Crystal record: YGa4 (Imma)

The starting structure is a calculated one from the Alexandria database (agm005544966).

r2SCAN: meta-GGA DFT (our DFT code), gave the structure
PBEsol: plane-wave DFT (our DFT code), relaxed for itself
PET-OMat-S: machine-learned potential, relaxed for itself

Computing times, on virtual CPUs of a shared AMD EPYC server
Method | k-points | One run
r2SCAN (our DFT code) | 7×7×7 | 72 s on 1 CPU
r2SCAN (VASP) | 7×7×7 | not given
PBEsol (our DFT code) | 7×7×7 | 55 s on 1 CPU
rMS-RPBEl (VASP) | 7×7×7 | not given
r2SCAN+SOC (our DFT code) | 7×7×7 | 65 s on 2 CPUs
HSE06 (our DFT code) | 7×7×7 | 34 s on 12 CPUs
PET-OMat-S | n/a | under 1 s on 1 CPU
One run is the wall time to compute the 10-atom cell from scratch, at fixed geometry with those k-points, plus any analysis of its bands, orbitals and charges, which differs between methods.

The density of states is a broadened average over interpolated bands, and can be 20% or more from the value at the Fermi level itself.

The crystal is orthorhombic (Imma). Its primitive cell in extended XYZ format, in Å:
10
Lattice="-4.4396 0 0 0 6.2749 0 2.2198 -3.1375 -6.7135" pbc="T T T"
Ga 0 3.137 0
Ga 0 0 0
Ga 0 -1.569 -5.257
Ga -2.22 4.706 -1.457
Ga 0 3.4 -2.667
Ga -2.22 -0.263 -4.047
Ga 0 -0.263 -2.667
Ga -2.22 3.4 -4.047
Y -2.22 1.569 -1.54
Y 0 1.569 -5.174

At 0 K, PBEsol finds no imaginary vibration at the zone centre.

Property | r2SCAN | PBEsol | PET-OMat-S
Formation energy (eV/atom) | −0.444 | −0.473 | −0.423
Volume per atom (Å³) | 18.70 | 18.27 | 19.33
Bulk modulus (GPa) | n/a | 76 | 66
Density of states at E_F (states/eV per atom) | 0.30 | 0.30 | n/a
Highest phonon at Γ (cm⁻¹) | n/a | 211 | 200

It has no band gap in r2SCAN, and the states at the Fermi level are mainly Ga p and Y d. It has none in HSE06 either. With 10×10×10 k-points in place of 7×7×7, r2SCAN gives a density of states at E_F of 0.36 states/eV per atom.